Relaxed structures: IrCo2Ni

The outermost plane of Co on both faces of a (11-20) film of IrCo2Ni was replaced by Ru, Rh or Pt. The film has 24 atoms in its cell. They relaxed, at the in-plane lattice that an earlier step gave it.

A (11-20) film of IrCo2Ni, about 8 Å thick, spin-polarized, relaxed in PBEsol:
24
Lattice="8.0598 0 0 0 4.4804 0 0 0 19.4668" pbc="T T F"
Ir 4.03 2.284 6.469
Co 1.937 3.642 6.741
Co 6.123 3.642 6.741
Ni 0 2.304 6.772
Ir 4.03 0.053 7.747
Co 1.955 1.445 7.799
Co 6.105 1.445 7.799
Ni 0 0.079 7.874
Ir 4.03 2.268 9.047
Ni 0 2.261 9.119
Co 1.948 3.729 9.131
Co 6.112 3.729 9.131
Ni 0 0.021 10.348
Co 1.948 1.489 10.336
Co 6.112 1.489 10.336
Ir 4.03 0.028 10.42
Ni 0 2.319 11.593
Ir 4.03 2.293 11.72
Co 1.955 3.686 11.667
Co 6.105 3.686 11.667
Ni 0 0.064 12.695
Co 1.937 1.402 12.726
Co 6.123 1.402 12.726
Ir 4.03 0.044 12.998

A (11-20) film of IrCo2Ni, about 8 Å thick, spin-polarized, relaxed in r2SCAN:
24
Lattice="8.0598 0 0 0 4.4804 0 0 0 19.4668" pbc="T T F"
Ir 4.03 2.28 6.429
Ni 0 2.215 6.708
Co 1.908 3.663 6.679
Co 6.151 3.663 6.679
Ir 4.03 0.05 7.719
Co 1.949 1.478 7.778
Co 6.111 1.478 7.778
Ni 0 0.049 7.874
Ir 4.03 2.269 9.03
Ni 0 2.241 9.093
Co 1.949 3.748 9.118
Co 6.111 3.748 9.118
Co 1.949 1.508 10.349
Co 6.111 1.508 10.349
Ni 0 0.001 10.373
Ir 4.03 0.029 10.437
Ni 0 2.29 11.593
Ir 4.03 2.29 11.748
Co 1.949 3.718 11.689
Co 6.111 3.718 11.689
Co 1.908 1.423 12.788
Co 6.151 1.423 12.788
Ni 0 4.456 12.758
Ir 4.03 0.04 13.038

A (11-20) film of IrCo2Ni, about 8 Å thick, with Ru for the outermost Co, spin-polarized, relaxed in PBEsol:
24
Lattice="8.0598 0 0 0 4.4804 0 0 0 19.5293" pbc="T T F"
Ir 4.03 2.273 6.512
Ru 1.896 3.691 6.634
Ru 6.164 3.691 6.634
Ni 0 2.167 6.722
Ir 4.03 0.055 7.787
Co 1.958 1.466 7.831
Co 6.102 1.466 7.831
Ni 0 0.079 7.977
Ni 0 2.271 9.114
Ir 4.03 2.261 9.082
Co 1.956 3.731 9.158
Co 6.104 3.731 9.158
Ni 0 0.031 10.416
Ir 4.03 0.021 10.448
Co 1.956 1.491 10.371
Co 6.104 1.491 10.371
Ni 0 2.32 11.552
Ir 4.03 2.296 11.742
Co 1.958 3.706 11.698
Co 6.102 3.706 11.698
Ni 0 4.407 12.807
Ru 1.896 1.451 12.896
Ru 6.164 1.451 12.896
Ir 4.03 0.033 13.017

A (11-20) film of IrCo2Ni, about 8 Å thick, with Ru for the outermost Co, spin-polarized, relaxed in r2SCAN (doubtful):
24
Lattice="8.0598 0 0 0 4.4804 0 0 0 19.5293" pbc="T T F"
Ni 0 1.719 6.438
Ir 4.03 2.34 6.467
Ru 1.585 3.655 6.684
Ru 6.475 3.655 6.684
Ir 4.03 0.054 7.703
Co 1.977 1.494 7.772
Co 6.083 1.494 7.772
Ni 0 0.201 8.231
Ni 0 2.409 8.93
Ir 4.03 2.289 9.053
Co 1.965 3.787 9.209
Co 6.095 3.787 9.209
Co 1.965 1.546 10.32
Co 6.095 1.546 10.32
Ir 4.03 0.049 10.477
Ni 0 0.168 10.6
Ni 0 2.442 11.298
Ir 4.03 2.294 11.826
Co 1.977 3.734 11.757
Co 6.083 3.734 11.757
Ru 1.585 1.415 12.845
Ru 6.475 1.415 12.845
Ir 4.03 0.1 13.062
Ni 0 3.959 13.091

A (11-20) film of IrCo2Ni, about 8 Å thick, with Rh for the outermost Co, spin-polarized, relaxed in PBEsol:
24
Lattice="8.0598 0 0 0 4.4804 0 0 0 19.5293" pbc="T T F"
Ir 4.03 2.251 6.522
Rh 1.858 3.737 6.58
Rh 6.202 3.737 6.58
Ni 0 2.082 6.713
Ir 4.03 0.043 7.773
Co 1.96 1.473 7.854
Co 6.1 1.473 7.854
Ni 0 0.063 8.008
Ni 0 2.275 9.105
Ir 4.03 2.259 9.08
Co 1.957 3.745 9.15
Co 6.103 3.745 9.15
Ni 0 0.035 10.424
Ir 4.03 0.019 10.449
Co 1.957 1.505 10.379
Co 6.103 1.505 10.379
Ni 0 2.303 11.521
Co 1.96 3.713 11.675
Co 6.1 3.713 11.675
Ir 4.03 2.283 11.756
Ni 0 4.322 12.817
Rh 1.858 1.497 12.949
Rh 6.202 1.497 12.949
Ir 4.03 0.011 13.008

A (11-20) film of IrCo2Ni, about 8 Å thick, with Rh for the outermost Co, spin-polarized, relaxed in r2SCAN (doubtful):
24
Lattice="8.0598 0 0 0 4.4804 0 0 0 19.5293" pbc="T T F"
Ni 0 1.467 6.391
Ir 4.03 2.296 6.447
Rh 1.385 3.666 6.798
Rh 6.674 3.666 6.798
Co 2.032 1.472 7.691
Co 6.028 1.472 7.691
Ir 4.03 4.468 7.694
Ni 0 0.389 8.459
Ni 0 2.605 8.669
Ir 4.03 2.27 9.05
Co 1.963 3.796 9.285
Co 6.097 3.796 9.285
Co 1.963 1.556 10.244
Co 6.097 1.556 10.244
Ir 4.03 0.03 10.479
Ni 0 0.365 10.861
Ni 0 2.629 11.07
Ir 4.03 2.228 11.835
Co 2.032 3.712 11.838
Co 6.028 3.712 11.838
Rh 1.385 1.426 12.731
Rh 6.674 1.426 12.731
Ir 4.03 0.055 13.082
Ni 0 3.707 13.138

A (11-20) film of IrCo2Ni, about 8 Å thick, with Pt for the outermost Co, spin-polarized, relaxed in PBEsol:
24
Lattice="8.0598 0 0 0 4.4804 0 0 0 19.5293" pbc="T T F"
Ni 0 1.525 6.429
Ir 4.03 2.346 6.513
Pt 1.466 3.653 6.713
Pt 6.594 3.653 6.713
Ir 4.03 0.057 7.699
Co 2.002 1.463 7.79
Co 6.058 1.463 7.79
Ni 0 0.3 8.384
Ni 0 2.509 8.821
Ir 4.03 2.303 9.055
Co 1.978 3.804 9.246
Co 6.082 3.804 9.246
Co 1.978 1.564 10.283
Co 6.082 1.564 10.283
Ir 4.03 0.063 10.475
Ni 0 0.269 10.708
Ni 0 2.541 11.146
Co 2.002 3.703 11.739
Co 6.058 3.703 11.739
Ir 4.03 2.297 11.83
Pt 1.466 1.413 12.817
Pt 6.594 1.413 12.817
Ir 4.03 0.106 13.016
Ni 0 3.766 13.1

A (11-20) film of IrCo2Ni, about 8 Å thick, with Pt for the outermost Co, spin-polarized, relaxed in r2SCAN:
24
Lattice="8.0598 0 0 0 4.4804 0 0 0 19.5293" pbc="T T F"
Ni 0 1.523 6.377
Ir 4.03 2.324 6.466
Pt 1.452 3.67 6.634
Pt 6.608 3.67 6.634
Ir 4.03 0.036 7.685
Co 2.003 1.49 7.764
Co 6.057 1.49 7.764
Ni 0 0.287 8.325
Ni 0 2.501 8.864
Ir 4.03 2.283 9.05
Co 1.978 3.805 9.209
Co 6.081 3.805 9.209
Co 1.978 1.565 10.32
Co 6.081 1.565 10.32
Ir 4.03 0.043 10.48
Ni 0 0.26 10.665
Ni 0 2.527 11.204
Ir 4.03 2.276 11.845
Co 2.003 3.73 11.766
Co 6.057 3.73 11.766
Pt 1.452 1.429 12.895
Pt 6.608 1.429 12.895
Ir 4.03 0.083 13.064
Ni 0 3.763 13.153
